Trigonal ZrTaCrN3 from first principles

ZrTaCrN3 was derived from ZrTaMoN3 (P3m1; itself made from MoN by substitution) by replacing Mo by Cr.

We optimised the atoms and lattice with plane-wave PBE in Quantum ESPRESSO, keeping the symmetry. For comparison we relaxed it with the machine-learned potential SevenNet-0.

Computing times, on virtual CPUs of a shared server
Method | k-points | One run
PBE (Quantum ESPRESSO) | 11×11×2 | 7.9 min on 8 CPUs
SevenNet-0 | n/a | under 1 s on 1 CPU
One run is the wall time to compute the 12-atom cell from scratch, at fixed geometry with those k-points, plus any analysis of its bands, orbitals and charges, which differs between methods.

The density of states is a broadened average over interpolated bands, and can be 20% or more from the value at the Fermi level itself. The properties listed below are for a state without spin. A further run found that under PBE a magnetic state lies lower, so the missing moment comes from the set-up and isn't that functional's prediction.

The crystal is trigonal (P3m1). Its primitive cell in POSCAR format:
ZrTaCrN3
1.0
1.4742 0 2.5535
-2.9485 0 0
0 -16.8377 0
N Zr Cr Ta
6 2 2 2
Direct
0.6667 0.3333 0.0973
0.3333 0.6667 0.2448
0.6667 0.3333 0.392
0.3333 0.6667 0.5738
0.6667 0.3333 0.7585
0.3333 0.6667 0.9286
0 0 0.4853
0 0 0.6631
0 0 0.1778
0 0 0.3225
0 0 0.0159
0 0 0.8403

At 0 K, SevenNet-0 finds it unstable against strain.

Formation energy (eV/atom): PBE gives −0.814, SevenNet-0 gives −0.866
Volume per atom (Å³): PBE gives 10.56, SevenNet-0 gives 10.87
Density of states within 0.4 eV of E_F (states/eV per atom): PBE gives 0.63

It has no band gap in PBE, and the states at the Fermi level are mainly Cr d and Zr d.